Relaxed structures: MgPt5Sn

One point defect at a time was put into MgPt5Sn: Pt-on-Mg antisite; Mg-on-Pt antisite (12-fold site). The perfect cell has 28 atoms. Its lattice was held, and the atoms relaxed.

A neutral Pt-on-Mg antisite in MgPt5Sn (P4/mmm), 28-atom cell, relaxed in r2SCAN (VASP):
{"group": "I4/mmm", "cell": {"a": 7.847, "c": 15.489}, "sites": [["Mg", "2b", 0, 0, 0.5], ["Mg", "4c", 0, 0.5, 0], ["Pt", "2a", 0, 0, 0], ["Pt", "8h", 0.2496, 0.2496, 0.5], ["Pt", "16n", 0, 0.2484, 0.127], ["Pt", "16n", 0, 0.2499, 0.3716], ["Sn", "8f", 0.25, 0.25, 0.25]]}

A neutral Pt-on-Mg antisite in MgPt5Sn (P4/mmm), 28-atom cell, relaxed in PBEsol (VASP):
{"group": "I4/mmm", "cell": {"a": 7.795, "c": 15.443}, "sites": [["Mg", "2b", 0, 0, 0.5], ["Mg", "4c", 0, 0.5, 0], ["Pt", "2a", 0, 0, 0], ["Pt", "8h", 0.2499, 0.2499, 0], ["Pt", "16n", 0, 0.2483, 0.1266], ["Pt", "16n", 0, 0.2499, 0.3719], ["Sn", "8f", 0.25, 0.25, 0.25]]}

A neutral Mg-on-Pt antisite (12-fold site) in MgPt5Sn (P4/mmm), 28-atom cell, relaxed in r2SCAN (VASP):
{"group": "I4/mmm", "cell": {"a": 7.847, "c": 15.489}, "sites": [["Mg", "2b", 0, 0, 0.5], ["Mg", "8h", 0.2414, 0.2414, 0], ["Pt", "2a", 0, 0, 0], ["Pt", "4c", 0, 0.5, 0], ["Pt", "16n", 0, 0.2485, 0.3754], ["Pt", "16n", 0, 0.2505, 0.1298], ["Sn", "4d", 0, 0.5, 0.25], ["Sn", "4e", 0, 0, 0.2519]]}

A neutral Mg-on-Pt antisite (12-fold site) in MgPt5Sn (P4/mmm), 28-atom cell, relaxed in PBEsol (VASP):
{"group": "I4/mmm", "cell": {"a": 7.795, "c": 15.443}, "sites": [["Mg", "2b", 0, 0, 0.5], ["Mg", "8h", 0.2423, 0.2423, 0], ["Pt", "2a", 0, 0, 0], ["Pt", "4c", 0, 0.5, 0], ["Pt", "16n", 0, 0.249, 0.3748], ["Pt", "16n", 0, 0.2503, 0.1292], ["Sn", "4d", 0, 0.5, 0.25], ["Sn", "4e", 0, 0, 0.2516]]}
